Relaxed structures: Cs2Cd2AsBi

In Cs2Cd2AsBi, every As atom was replaced by P or Sb. Each began in the structure of Cs2Cd2AsBi, and the atoms and the lattice relaxed within its symmetry.

Cs2Cd2AsBi (P4mm), relaxed in PBEsol (VASP):
{"group": "P4mm", "cell": {"a": 4.808, "c": 8.809}, "sites": [["As", "1b", 0.5, 0.5, 0.8495], ["Bi", "1a", 0, 0, 0.4744], ["Cd", "2c", 0, 0.5, 0.6764], ["Cs", "1a", 0, 0, 0.0029], ["Cs", "1b", 0.5, 0.5, 0.31]]}

Cs2Cd2AsBi (P4mm), relaxed in LDA (GPAW):
{"group": "P4mm", "cell": {"a": 4.718, "c": 8.63}, "sites": [["As", "1b", 0.5, 0.5, 0.8519], ["Bi", "1a", 0, 0, 0.4731], ["Cd", "2c", 0, 0.5, 0.6769], ["Cs", "1a", 0, 0, 0.0067], ["Cs", "1b", 0.5, 0.5, 0.3038]]}

Cs2Cd2AsBi (P4mm), relaxed in revTPSS (VASP):
{"group": "P4mm", "cell": {"a": 4.848, "c": 8.953}, "sites": [["As", "1b", 0.5, 0.5, 0.8465], ["Bi", "1a", 0, 0, 0.4776], ["Cd", "2c", 0, 0.5, 0.6758], ["Cs", "1a", 0, 0, 0.9984], ["Cs", "1b", 0.5, 0.5, 0.3153]]}

Cs2Cd2AsBi (P4mm), relaxed in TM (VASP):
{"group": "P4mm", "cell": {"a": 4.806, "c": 8.792}, "sites": [["As", "1b", 0.5, 0.5, 0.8506], ["Bi", "1a", 0, 0, 0.4741], ["Cd", "2c", 0, 0.5, 0.6766], ["Cs", "1a", 0, 0, 0.0048], ["Cs", "1b", 0.5, 0.5, 0.3066]]}

Cs2Cd2AsBi (P4mm), relaxed in HSE06 (VASP):
{"group": "P4mm", "cell": {"a": 4.858, "c": 9.032}, "sites": [["As", "1b", 0.5, 0.5, 0.8463], ["Bi", "1a", 0, 0, 0.4779], ["Cd", "2c", 0, 0.5, 0.6758], ["Cs", "1a", 0, 0, 0.0031], ["Cs", "1b", 0.5, 0.5, 0.3106]]}

Cs2Cd2PBi (P4mm), relaxed in PBEsol (VASP):
{"group": "P4mm", "cell": {"a": 4.735, "c": 8.779}, "sites": [["Bi", "1a", 0, 0, 0.4747], ["Cd", "2c", 0, 0.5, 0.6806], ["Cs", "1a", 0, 0, 0.0035], ["Cs", "1b", 0.5, 0.5, 0.3043], ["P", "1b", 0.5, 0.5, 0.8457]]}

Cs2Cd2PBi (P4mm), relaxed in LDA (GPAW):
{"group": "P4mm", "cell": {"a": 4.647, "c": 8.603}, "sites": [["Bi", "1a", 0, 0, 0.4736], ["Cd", "2c", 0, 0.5, 0.6813], ["Cs", "1a", 0, 0, 0.0074], ["Cs", "1b", 0.5, 0.5, 0.2974], ["P", "1b", 0.5, 0.5, 0.8485]]}

Cs2Cd2PBi (P4mm), relaxed in TM (VASP):
{"group": "P4mm", "cell": {"a": 4.73, "c": 8.774}, "sites": [["Bi", "1a", 0, 0, 0.4746], ["Cd", "2c", 0, 0.5, 0.6806], ["Cs", "1a", 0, 0, 0.0056], ["Cs", "1b", 0.5, 0.5, 0.2998], ["P", "1b", 0.5, 0.5, 0.8481]]}

Cs2Cd2PBi (P4mm), relaxed in HSE06 (VASP):
{"group": "P4mm", "cell": {"a": 4.789, "c": 9.0}, "sites": [["Bi", "1a", 0, 0, 0.4784], ["Cd", "2c", 0, 0.5, 0.6795], ["Cs", "1a", 0, 0, 0.0029], ["Cs", "1b", 0.5, 0.5, 0.3067], ["P", "1b", 0.5, 0.5, 0.8423]]}

Cs2Cd2SbBi (P4mm), relaxed in LDA (GPAW):
{"group": "P4mm", "cell": {"a": 4.871, "c": 8.688}, "sites": [["Bi", "1a", 0, 0, 0.4721], ["Cd", "2c", 0, 0.5, 0.6686], ["Cs", "1a", 0, 0, 0.0084], ["Cs", "1b", 0.5, 0.5, 0.3175], ["Sb", "1b", 0.5, 0.5, 0.8542]]}

Cs2Cd2SbBi (P4mm), relaxed in revTPSS (VASP):
{"group": "P4mm", "cell": {"a": 5.001, "c": 9.038}, "sites": [["Bi", "1a", 0, 0, 0.4769], ["Cd", "2c", 0, 0.5, 0.668], ["Cs", "1a", 0, 0, 0], ["Cs", "1b", 0.5, 0.5, 0.3273], ["Sb", "1b", 0.5, 0.5, 0.8492]]}

Cs2Cd2SbBi (P4mm), relaxed in TM (VASP):
{"group": "P4mm", "cell": {"a": 4.96, "c": 8.875}, "sites": [["Bi", "1a", 0, 0, 0.4733], ["Cd", "2c", 0, 0.5, 0.6684], ["Cs", "1a", 0, 0, 0.0061], ["Cs", "1b", 0.5, 0.5, 0.3201], ["Sb", "1b", 0.5, 0.5, 0.853]]}

Cs2Cd2SbBi (P4mm), relaxed in HSE06 (VASP):
{"group": "P4mm", "cell": {"a": 5.019, "c": 9.075}, "sites": [["Bi", "1a", 0, 0, 0.4767], ["Cd", "2c", 0, 0.5, 0.6682], ["Cs", "1a", 0, 0, 0.0053], ["Cs", "1b", 0.5, 0.5, 0.3212], ["Sb", "1b", 0.5, 0.5, 0.8499]]}

Cs2Cd2PBi (P4mm), held on the lattice of Cs2Cd2AsBi, relaxed in r2SCAN (VASP):
{"group": "P4mm", "cell": {"a": 4.879, "c": 8.942}, "sites": [["Bi", "1a", 0, 0, 0.4807], ["Cd", "2c", 0, 0.5, 0.6795], ["Cs", "1a", 0, 0, 0.0009], ["Cs", "1b", 0.5, 0.5, 0.3091], ["P", "1b", 0.5, 0.5, 0.8397]]}

Cs2Cd2PBi (P4mm), held on the lattice of Cs2Cd2AsBi, relaxed in PBEsol (VASP):
{"group": "P4mm", "cell": {"a": 4.808, "c": 8.81}, "sites": [["Bi", "1a", 0, 0, 0.4773], ["Cd", "2c", 0, 0.5, 0.6798], ["Cs", "1a", 0, 0, 0.9994], ["Cs", "1b", 0.5, 0.5, 0.3117], ["P", "1b", 0.5, 0.5, 0.8415]]}

Cs2Cd2PBi (P4mm), held on the lattice of Cs2Cd2AsBi, relaxed in LDA (GPAW):
{"group": "P4mm", "cell": {"a": 4.718, "c": 8.629}, "sites": [["Bi", "1a", 0, 0, 0.4759], ["Cd", "2c", 0, 0.5, 0.6805], ["Cs", "1a", 0, 0, 0.0035], ["Cs", "1b", 0.5, 0.5, 0.3042], ["P", "1b", 0.5, 0.5, 0.8447]]}

Cs2Cd2PBi (P4mm), held on the lattice of Cs2Cd2AsBi, relaxed in TM (VASP):
{"group": "P4mm", "cell": {"a": 4.805, "c": 8.792}, "sites": [["Bi", "1a", 0, 0, 0.477], ["Cd", "2c", 0, 0.5, 0.6799], ["Cs", "1a", 0, 0, 0.0016], ["Cs", "1b", 0.5, 0.5, 0.3069], ["P", "1b", 0.5, 0.5, 0.8442]]}

Cs2Cd2PBi (P4mm), held on the lattice of Cs2Cd2AsBi, relaxed in HSE06 (VASP):
{"group": "P4mm", "cell": {"a": 4.859, "c": 9.039}, "sites": [["Bi", "1a", 0, 0, 0.4809], ["Cd", "2c", 0, 0.5, 0.6788], ["Cs", "1a", 0, 0, 0.9992], ["Cs", "1b", 0.5, 0.5, 0.3132], ["P", "1b", 0.5, 0.5, 0.8385]]}
